Relaxed structures: Ti2GaC

In Ti2GaC, one Ga atom in 8 was replaced by Li or Tl. All runs used one cell of 32 atoms, in which the atoms and the lattice relaxed.

Li substituting for Ga in Ti2GaC (P63/mmc), 1 in 8, relaxed in r2SCAN:
{"group": "P-6m2", "cell": {"a": 6.128, "c": 13.483}, "sites": [["C", "2h", "1/3", "2/3", 0.2523], ["C", "6n", 0.3337, 0.1668, 0.2514], ["Ga", "1f", "2/3", "1/3", 0.5], ["Ga", "3j", 0.0065, 0.5032, 0], ["Ga", "3k", 0.1662, 0.3324, 0.5], ["Li", "1a", 0, 0, 0], ["Ti", "2g", 0, 0, 0.3366], ["Ti", "2i", "2/3", "1/3", 0.1652], ["Ti", "6n", 0.1681, 0.3362, 0.1682], ["Ti", "6n", 0.5011, 0.0021, 0.3368]]}

Li substituting for Ga in Ti2GaC (P63/mmc), 1 in 8, relaxed in PBEsol:
{"group": "P-6m2", "cell": {"a": 6.082, "c": 13.411}, "sites": [["C", "2h", "1/3", "2/3", 0.2526], ["C", "6n", 0.3336, 0.1668, 0.2511], ["Ga", "1f", "2/3", "1/3", 0.5], ["Ga", "3j", 0.0055, 0.5027, 0], ["Ga", "3k", 0.1662, 0.3325, 0.5], ["Li", "1a", 0, 0, 0], ["Ti", "2g", 0, 0, 0.3362], ["Ti", "2i", "2/3", "1/3", 0.1652], ["Ti", "6n", 0.1686, 0.3371, 0.1681], ["Ti", "6n", 0.501, 0.002, 0.3365]]}

Li substituting for Ga in Ti2GaC (P63/mmc), 1 in 8, relaxed in r2SCAN+SOC:
{"group": "P-6m2", "cell": {"a": 6.129, "c": 13.476}, "sites": [["C", "2h", "1/3", "2/3", 0.2524], ["C", "6n", 0.3337, 0.1669, 0.2515], ["Ga", "1f", "2/3", "1/3", 0.5], ["Ga", "3j", 0.0069, 0.5034, 0], ["Ga", "3k", 0.1661, 0.3323, 0.5], ["Li", "1a", 0, 0, 0], ["Ti", "2g", 0, 0, 0.3366], ["Ti", "2i", "2/3", "1/3", 0.1652], ["Ti", "6n", 0.1682, 0.3363, 0.1682], ["Ti", "6n", 0.501, 0.0021, 0.3369]]}

Li substituting for Ga in Ti2GaC (P63/mmc), 1 in 8, relaxed in HSE06:
{"group": "P-6m2", "cell": {"a": 6.094, "c": 13.518}, "sites": [["C", "2h", "1/3", "2/3", 0.2521], ["C", "6n", 0.3334, 0.1667, 0.2518], ["Ga", "1f", "2/3", "1/3", 0.5], ["Ga", "3j", 0.005, 0.5025, 0], ["Ga", "3k", 0.1666, 0.3332, 0.5], ["Li", "1a", 0, 0, 0], ["Ti", "2g", 0, 0, 0.3361], ["Ti", "2i", "2/3", "1/3", 0.1668], ["Ti", "6n", 0.1675, 0.335, 0.1691], ["Ti", "6n", 0.501, 0.0019, 0.3359]]}

Tl substituting for Ga in Ti2GaC (P63/mmc), 1 in 8, relaxed in r2SCAN:
{"group": "P-6m2", "cell": {"a": 6.157, "c": 13.474}, "sites": [["C", "2h", "1/3", "2/3", 0.2537], ["C", "6n", 0.3338, 0.1669, 0.2517], ["Ga", "1f", "2/3", "1/3", 0.5], ["Ga", "3j", 0.0017, 0.5008, 0], ["Ga", "3k", 0.1659, 0.3319, 0.5], ["Ti", "2g", 0, 0, 0.3364], ["Ti", "2i", "2/3", "1/3", 0.1664], ["Ti", "6n", 0.1686, 0.3373, 0.169], ["Ti", "6n", 0.5007, 0.0015, 0.3372], ["Tl", "1a", 0, 0, 0]]}

Tl substituting for Ga in Ti2GaC (P63/mmc), 1 in 8, relaxed in PBEsol:
{"group": "P-6m2", "cell": {"a": 6.109, "c": 13.411}, "sites": [["C", "2h", "1/3", "2/3", 0.2538], ["C", "6n", 0.3338, 0.1669, 0.2517], ["Ga", "1f", "2/3", "1/3", 0.5], ["Ga", "3j", 0.0004, 0.5002, 0], ["Ga", "3k", 0.1661, 0.3323, 0.5], ["Ti", "2g", 0, 0, 0.3362], ["Ti", "2i", "2/3", "1/3", 0.1665], ["Ti", "6n", 0.1686, 0.3372, 0.169], ["Ti", "6n", 0.5007, 0.0014, 0.337], ["Tl", "1a", 0, 0, 0]]}

Tl substituting for Ga in Ti2GaC (P63/mmc), 1 in 8, relaxed in r2SCAN+SOC:
{"group": "P-6m2", "cell": {"a": 6.158, "c": 13.458}, "sites": [["C", "2h", "1/3", "2/3", 0.2536], ["C", "6n", 0.3338, 0.1669, 0.2517], ["Ga", "1f", "2/3", "1/3", 0.5], ["Ga", "3j", 0.0013, 0.5006, 0], ["Ga", "3k", 0.166, 0.332, 0.5], ["Ti", "2g", 0, 0, 0.3364], ["Ti", "2i", "2/3", "1/3", 0.1663], ["Ti", "6n", 0.1685, 0.3371, 0.1688], ["Ti", "6n", 0.5007, 0.0014, 0.3372], ["Tl", "1a", 0, 0, 0]]}

Tl substituting for Ga in Ti2GaC (P63/mmc), 1 in 8, relaxed in HSE06:
{"group": "P-6m2", "cell": {"a": 6.124, "c": 13.483}, "sites": [["C", "2h", "1/3", "2/3", 0.2536], ["C", "6n", 0.3337, 0.1669, 0.2518], ["Ga", "1f", "2/3", "1/3", 0.5], ["Ga", "3j", 0.5, 0.0001, 0], ["Ga", "3k", 0.1661, 0.3323, 0.5], ["Ti", "2g", 0, 0, 0.3356], ["Ti", "2i", "2/3", "1/3", 0.1674], ["Ti", "6n", 0.1685, 0.337, 0.1696], ["Ti", "6n", 0.5006, 0.0013, 0.3363], ["Tl", "1a", 0, 0, 0]]}
